Relaxed structures: HfZrN2

The crystal structure of HfZrN2 was changed from P63/mmc to R-3m or P4/mmm. The composition was held, and the atoms and the lattice relaxed within each structure's symmetry.

HfZrN2 (P63/mmc), relaxed in LDA (Quantum ESPRESSO):
{"group": "P6_3/mmc", "cell": {"a": 3.149, "c": 10.597}, "sites": [["Hf", "2a", 0, 0, 0], ["N", "4f", "1/3", "2/3", 0.6173], ["Zr", "2c", "1/3", "2/3", 0.25]]}

HfZrN2 (P63/mmc), relaxed in vdW-DF3-opt1 (Quantum ESPRESSO):
{"group": "P6_3/mmc", "cell": {"a": 3.177, "c": 10.706}, "sites": [["Hf", "2a", 0, 0, 0], ["N", "4f", "1/3", "2/3", 0.6166], ["Zr", "2c", "1/3", "2/3", 0.25]]}

HfZrN2 (P63/mmc), relaxed in rSCAN (VASP):
{"group": "P6_3/mmc", "cell": {"a": 3.184, "c": 10.742}, "sites": [["Hf", "2a", 0, 0, 0], ["N", "4f", "1/3", "2/3", 0.6146], ["Zr", "2c", "1/3", "2/3", 0.25]]}

HfZrN2 (R-3m), relaxed in r2SCAN (our DFT code):
{"group": "R-3m", "cell": {"a": 3.218, "c": 15.832}, "sites": [["Hf", "3a", 0, 0, 0], ["N", "6c", 0, 0, 0.2537], ["Zr", "3b", 0, 0, 0.5]]}

HfZrN2 (R-3m), relaxed in rSCAN (VASP):
{"group": "R-3m", "cell": {"a": 3.209, "c": 15.809}, "sites": [["Hf", "3a", 0, 0, 0], ["N", "6c", 0, 0, 0.2544], ["Zr", "3b", 0, 0, 0.5]]}

HfZrN2 (P4/mmm), relaxed in vdW-DF3-opt1 (Quantum ESPRESSO):
{"group": "P4/mmm", "cell": {"a": 3.208, "c": 4.533}, "sites": [["Hf", "1a", 0, 0, 0], ["N", "1b", 0, 0, 0.5], ["N", "1c", 0.5, 0.5, 0], ["Zr", "1d", 0.5, 0.5, 0.5]]}

HfZrN2 (P4/mmm), relaxed in rSCAN (VASP):
{"group": "P4/mmm", "cell": {"a": 3.214, "c": 4.541}, "sites": [["Hf", "1a", 0, 0, 0], ["N", "1b", 0, 0, 0.5], ["N", "1c", 0.5, 0.5, 0], ["Zr", "1d", 0.5, 0.5, 0.5]]}
